Relaxed structures: Si

In pure Si, a fraction x of the Si atoms was replaced by Sn. Every composition used one cell of 8 atoms, and the atoms and the lattice relaxed.

SnSi3 (P1), relaxed in PBEsol (VASP):
8
Lattice="4.9879 2.8569 2.0537 -4.9072 2.7646 1.9861 -0.04 -5.5674 1.9416" pbc="T T T"
Si -0.102 0.037 1.792
Si 0.982 3.391 2.438
Sn -3.526 -0.845 2.544
Si 2.525 -2.522 2.648
Si -0.848 -3.313 3.35
Sn -2.426 2.602 3.428
Si 3.632 0.915 3.533
Si -0.075 -0.049 4.192

SnSi (P1), relaxed in PBEsol (VASP):
8
Lattice="5.1719 2.9923 2.0357 -5.1715 2.9816 2.0506 -0.0091 -5.9815 2.0544" pbc="T T T"
Sn 0.044 -0.118 1.703
Sn -3.699 -0.938 2.575
Si 0.956 3.7 2.63
Sn 2.683 -2.646 2.751
Si 3.515 0.918 3.406
Sn -1.056 -3.492 3.502
Si -2.518 2.675 3.614
Si 0.042 -0.128 4.381

Sn3Si (P1), relaxed in PBEsol (VASP):
8
Lattice="5.3835 3.0613 2.0754 -5.4625 3.1782 2.1054 0.0614 -6.3092 2.1949" pbc="T T T"
Sn 0.115 -0.026 1.726
Sn 2.706 -2.849 2.683
Si -3.683 -0.964 2.704
Sn 1.03 3.73 2.839
Sn 3.659 0.893 3.528
Si -2.792 2.689 3.642
Sn -1.178 -3.817 3.722
Sn 0.072 0.064 4.659
